Relaxed structures: Mn2IrN

In Mn2IrN, every Ir atom was replaced by Co, Mo, Rh or Sb. Each began in the structure of Mn2IrN, and the atoms and the lattice relaxed within its symmetry.

Mn2IrN (P-6m2), relaxed in PBEsol:
{"group": "P-6m2", "cell": {"a": 2.637, "c": 6.59}, "sites": [["Ir", "1a", 0, 0, 0], ["Mn", "2i", "2/3", "1/3", 0.316], ["N", "1b", 0, 0, 0.5]]}

Mn2CoN (P-6m2), spin-polarized, relaxed in PBEsol:
{"group": "P-6m2", "cell": {"a": 2.547, "c": 6.373}, "sites": [["Co", "1a", 0, 0, 0], ["Mn", "2i", "2/3", "1/3", 0.3056], ["N", "1b", 0, 0, 0.5]]}

Mn2RhN (P-6m2), relaxed in PBEsol:
{"group": "P-6m2", "cell": {"a": 2.617, "c": 6.587}, "sites": [["Mn", "2i", "2/3", "1/3", 0.3154], ["N", "1b", 0, 0, 0.5], ["Rh", "1a", 0, 0, 0]]}

Mn2SbN (P-6m2), spin-polarized, not the ground state, unstable to distortion according to a learned potential, relaxed in PBEsol:
{"group": "P-6m2", "cell": {"a": 2.935, "c": 6.613}, "sites": [["Mn", "2i", "2/3", "1/3", 0.3294], ["N", "1b", 0, 0, 0.5], ["Sb", "1a", 0, 0, 0]]}

Mn2CoN (P-6m2), held on the lattice of Mn2IrN, spin-polarized, relaxed in r2SCAN:
{"group": "P-6m2", "cell": {"a": 2.652, "c": 6.597}, "sites": [["Co", "1a", 0, 0, 0], ["Mn", "2i", "2/3", "1/3", 0.3017], ["N", "1b", 0, 0, 0.5]]}

Mn2CoN (P-6m2), held on the lattice of Mn2IrN, spin-polarized, relaxed in PBEsol:
{"group": "P-6m2", "cell": {"a": 2.637, "c": 6.591}, "sites": [["Co", "1a", 0, 0, 0], ["Mn", "2i", "2/3", "1/3", 0.3112], ["N", "1b", 0, 0, 0.5]]}
